RbTl2ClBr2 (Cm)

This crystal was built from Cs3ClBr2 (P-3m1) by replacing Cs by Rb, then replacing Rb by Tl, then replacing 33.3% of the Tl by Rb in an ordered pattern.

Method
Our DFT code relaxed the cell in HSE06, with our DFT code's soft PAW datasets, plane waves to 420 eV, Gaussian smearing of 0.02 eV. That geometry also served for r2SCAN+SOC (our DFT code). A copy was also relaxed with r2SCAN (our DFT code).

Computing times, on virtual CPUs of a shared Intel Xeon server
Method | k-points | One run
HSE06 (our DFT code) | 5×5×5 | 2.8 min on 8 CPUs
r2SCAN (our DFT code) | 5×5×5 | 3.4 min on 2 CPUs
MS1 (VASP) | 5×5×5 | not given
r2SCAN+SOC (our DFT code) | 5×5×5 | 4 min on 4 CPUs
DD-PBE0 (our DFT code) | 3×3×3 | 2.7 min on 2 CPUs
One run is the wall time to compute the 12-atom cell from scratch, at fixed geometry with those k-points, plus any analysis of its bands, orbitals and charges, which differs between methods. One run of DD-PBE0 (our DFT code) leaves out the run for its permittivity.

The formation energy's elemental references include the Br2 molecule.

Properties
Property | HSE06 | r2SCAN | r2SCAN+SOC
Band gap (eV) | 3.73 | 3.21 | 2.98
Formation energy (eV/atom) | −1.331 | −1.440 | n/a
Volume per atom (Å³) | 38.23 | 37.06 | n/a
Harmonic-mean electron mass (m_e) | n/a | 0.546 | n/a

In HSE06 the gap is nearly direct in this ordered cell.

Stability
At 0 K, PBEsol in our DFT code finds no imaginary vibration at the zone centre.

Structure
data_RbTl2ClBr2
_symmetry_space_group_name_H-M 'Cm'
_symmetry_Int_Tables_number 8
_cell_length_a 24.733
_cell_length_b 4.768
_cell_length_c 8.251
_cell_angle_alpha 90
_cell_angle_beta 109.46
_cell_angle_gamma 90
loop_
_atom_site_label
_atom_site_fract_x
_atom_site_fract_y
_atom_site_fract_z
Cl1 0.2519 0 0.2592
Cl2 0.7494 0 0.743
Br1 0.4143 0 0.7546
Br2 0.9111 0 0.237
Br3 0.5855 0 0.2516
Br4 0.0855 0 0.7527
Tl1 0.001 0 0.0003
Rb1 0.4985 0 0.4973
Tl2 0.1707 0 0.5043
Rb2 0.6745 0 0.0088
Tl3 0.8289 0 0.4993
Tl4 0.3287 0 0.9918